Relaxed structures: Ca4ZnO5

In Ca4ZnO5, every Ca atom was replaced by Sr or Ba. Each began in the structure of Ca4ZnO5, and the atoms and the lattice relaxed within its symmetry.

Sr4ZnO5 (I4), unstable to distortion according to a learned potential, relaxed in PBEsol (GPAW):
{"group": "I4", "cell": {"a": 7.803, "c": 5.139}, "sites": [["O", "2a", 0, 0, 0.064], ["O", "8c", 0.0914, 0.2821, 0.5044], ["Sr", "8c", 0.1019, 0.2954, 0.9965], ["Zn", "2a", 0, 0, 0.4479]]}

Sr4ZnO5 (I4), unstable to distortion according to a learned potential, relaxed in r2SCAN (VASP):
{"group": "I4", "cell": {"a": 7.854, "c": 5.172}, "sites": [["O", "2a", 0, 0, 0.0652], ["O", "8c", 0.0909, 0.2813, 0.5042], ["Sr", "8c", 0.102, 0.2953, 0.9964], ["Zn", "2a", 0, 0, 0.4475]]}

Ba4ZnO5 (I4), unstable to distortion according to a learned potential, relaxed in PBEsol (GPAW):
{"group": "I4", "cell": {"a": 8.083, "c": 5.819}, "sites": [["Ba", "8c", 0.1065, 0.294, 0.9668], ["O", "2a", 0, 0, 0.1106], ["O", "8c", 0.0855, 0.27, 0.5234], ["Zn", "2a", 0, 0, 0.4441]]}

Ba4ZnO5 (I4), unstable to distortion according to a learned potential, relaxed in r2SCAN (VASP):
{"group": "I4", "cell": {"a": 8.139, "c": 5.786}, "sites": [["Ba", "8c", 0.1074, 0.2939, 0.9709], ["O", "2a", 0, 0, 0.1066], ["O", "8c", 0.085, 0.2686, 0.5204], ["Zn", "2a", 0, 0, 0.4435]]}

Sr4ZnO5 (I4), held on the lattice of Ca4ZnO5, relaxed in HSE06 (VASP):
{"group": "I4", "cell": {"a": 7.407, "c": 4.79}, "sites": [["O", "2a", 0, 0, 0.0438], ["O", "8c", 0.0914, 0.2751, 0.503], ["Sr", "8c", 0.0954, 0.2965, 0.9974], ["Zn", "2a", 0, 0, 0.4699]]}

Sr4ZnO5 (I4), held on the lattice of Ca4ZnO5, relaxed in PBEsol (GPAW):
{"group": "I4", "cell": {"a": 7.362, "c": 4.756}, "sites": [["O", "2a", 0, 0, 0.0448], ["O", "8c", 0.0922, 0.2745, 0.5027], ["Sr", "8c", 0.0941, 0.2967, 0.9969], ["Zn", "2a", 0, 0, 0.472]]}

Sr4ZnO5 (I4), held on the lattice of Ca4ZnO5, relaxed in r2SCAN (VASP):
{"group": "I4", "cell": {"a": 7.409, "c": 4.787}, "sites": [["O", "2a", 0, 0, 0.0455], ["O", "8c", 0.0917, 0.2739, 0.5027], ["Sr", "8c", 0.0942, 0.2967, 0.997], ["Zn", "2a", 0, 0, 0.471]]}
